Relaxed structures: Hf3RhCo2

In Hf3RhCo2, one Co atom in 8 was replaced by Al or Fe. All runs used one cell of 24 atoms, in which the atoms and the lattice relaxed.

Hf3RhCo2 (P4/mmm), spin-polarized, relaxed in PBEsol:
{"group": "P4/mmm", "cell": {"a": 3.136, "c": 9.563}, "sites": [["Co", "2h", 0.5, 0.5, 0.1643], ["Hf", "1a", 0, 0, 0], ["Hf", "2g", 0, 0, 0.3236], ["Rh", "1d", 0.5, 0.5, 0.5]]}

Al substituting for Co in Hf3RhCo2 (P4/mmm), 1 in 8, spin-polarized, relaxed in PBEsol:
{"group": "I4mm", "cell": {"a": 6.293, "c": 19.368}, "sites": [["Al", "2a", 0, 0, 0.3264], ["Co", "2a", 0, 0, 0.1881], ["Co", "2a", 0, 0, 0.6553], ["Co", "2a", 0, 0, 0.839], ["Co", "4b", 0, 0.5, 0.1654], ["Co", "4b", 0, 0.5, 0.3325], ["Hf", "8c", 0.2413, 0.2413, 0.7473], ["Hf", "8c", 0.247, 0.247, 0.9139], ["Hf", "8c", 0.2476, 0.2476, 0.0878], ["Rh", "2a", 0, 0, 0.4999], ["Rh", "2a", 0, 0, 0.9981], ["Rh", "4b", 0, 0.5, 0.0008]]}

Fe substituting for Co in Hf3RhCo2 (P4/mmm), 1 in 8, spin-polarized, relaxed in PBEsol:
{"group": "I4mm", "cell": {"a": 6.28, "c": 19.092}, "sites": [["Co", "2a", 0, 0, 0.1689], ["Co", "2a", 0, 0, 0.6665], ["Co", "2a", 0, 0, 0.832], ["Co", "4b", 0, 0.5, 0.1675], ["Co", "4b", 0, 0.5, 0.3321], ["Fe", "2a", 0, 0, 0.3325], ["Hf", "8c", 0.2499, 0.2499, 0.5881], ["Hf", "8c", 0.2499, 0.2499, 0.912], ["Hf", "8c", 0.25, 0.25, 0.25], ["Rh", "2a", 0, 0, 0.0013], ["Rh", "2a", 0, 0, 0.4992], ["Rh", "4b", 0, 0.5, 0.0002]]}
